V6Mo2FeO18 (C2)

The starting structure is that of Tl2TiTa6O18 (C2), with Ti replaced by Fe, Ta replaced by V, and Tl replaced by Mo.

Method
VASP relaxed the atoms and the lattice in PBE+U, with PBE PAW potentials (O, V_pv, Fe_pv, Mo_pv), a 520 eV cutoff, Gaussian smearing of 0.05 eV, U = 3.25 eV on V d, U = 5.3 eV on Fe d, U = 4.38 eV on Mo d and 5×5×2 k-points along the computed cell's own vectors. r2SCAN was run once at that geometry, with no U, from the same starting spins. The spins are collinear and spin–orbit coupling is left out, so no moment has an orbital part. An atom's moment is the part within a sphere round it, so the atoms' moments needn't add up to the cell's. In a test, such moments on V to Ni lay typically 0.2 to 0.4 μB from measured ordered moments. In a test, a search of spin orders like the one below ended with antiparallel spins for three in four known antiferromagnets, and with parallel ones for seven in eight ferromagnets.

Computing times, on virtual CPUs of a shared server
Method | k-points | Work | Runs | Total CPU time
PBE+U (VASP) | 5×5×2 | 1 cell of 27 atoms, relaxed | 6 | 8.8 h
r2SCAN (VASP) | 5×5×2 | 1 cell of 27 atoms, fixed geometry | 1 | 11 h
A total includes any relaxation, mostly from another method's geometry, and further runs for band edges, spin states, other properties or references, whose cells and meshes can differ.

The atoms moved far, or the cell changed much in shape, as it relaxed. So its bonds may not be those of the starting structure. The PBE+U formation energy is against the pure elements, each relaxed by the same method but with no U on V, Fe or Mo. It includes the fitted corrections of Wang et al. (2021) that the Materials Project uses: −0.687 eV for each O, −1.700 eV for each V, −2.256 eV for each Fe and −3.202 eV for each Mo. In a test on known compounds, such values lay typically 0.05 eV per atom from measured enthalpies, and over 0.18 in one case of ten. It doesn't show whether the crystal is stable against other compounds.

Structure
The crystal is monoclinic, C2 (No. 5), with a = 12.948 Å, b = 5.807 Å, c = 11.247 Å, β = 117.6°. These and the sites are of the conventional cell, and the computed one has 27 atoms.

Element | Site | Position | Spin moment in PBE+U (μB) | Spin moment in r2SCAN (μB)
O | 4c | 0.2973, 0.7976, 0.1841 | −0.03 | −0.02
O | 4c | 0.2949, 0.3063, 0.1829 | −0.03 | −0.01
O | 4c | 0.4043, 0.0471, 0.0497 | −0.04 | −0.03
O | 4c | 0.1151, 0.3084, 0.2018 | −0.02 | −0.01
O | 4c | 0.1175, 0.7965, 0.2023 | −0.02 | 0.00
O | 4c | 0.4111, 0.5406, 0.0760 | −0.09 | −0.11
O | 4c | 0.4928, 0.0639, 0.3164 | −0.02 | −0.01
O | 4c | 0.0106, 0.0575, 0.3298 | −0.10 | −0.12
O | 4c | 0.3230, 0.0558, 0.4148 | −0.09 | −0.09
V | 4c | 0.4584, 0.3102, 0.1937 | 1.12 | 1.15
V | 4c | 0.0359, 0.2793, 0.7849 | 1.07 | 1.07
V | 4c | 0.2329, 0.0529, 0.2489 | 1.16 | 1.13
Fe | 2b | 0, 0.5685, 1/2 | 3.71 | 3.54
Mo | 4c | 0.1785, 0.5506, 0.1308 | 1.09 | 0.98

Results
Property | Method and value
Net spin moment of the 27-atom cell | PBE+U gives 12.00 μB, r2SCAN gives 12.00 μB
Formation energy | PBE+U gives −2.237 eV/atom
Volume | PBE+U gives 13.87 Å³ per atom

In PBE+U the state given has parallel spins, and a gap at the computed k-points. Its spins started with sizes of 3 μB on V, 5 μB on Fe and 1 μB on Mo. The crystal was first relaxed from a start with parallel spins, and two other patterns of signs were then tried at that geometry. The first state is the one given. The nearest other had antiparallel spins that don't cancel, with a net moment of 4.00 μB for this cell, and lay 13 meV per atom of Fe, Mo or V above it. An order that wasn't tried may lie lower. The relaxation kept the symmetry of the atoms and their starting spins. Any distortions of under 0.02 Å were then averaged out.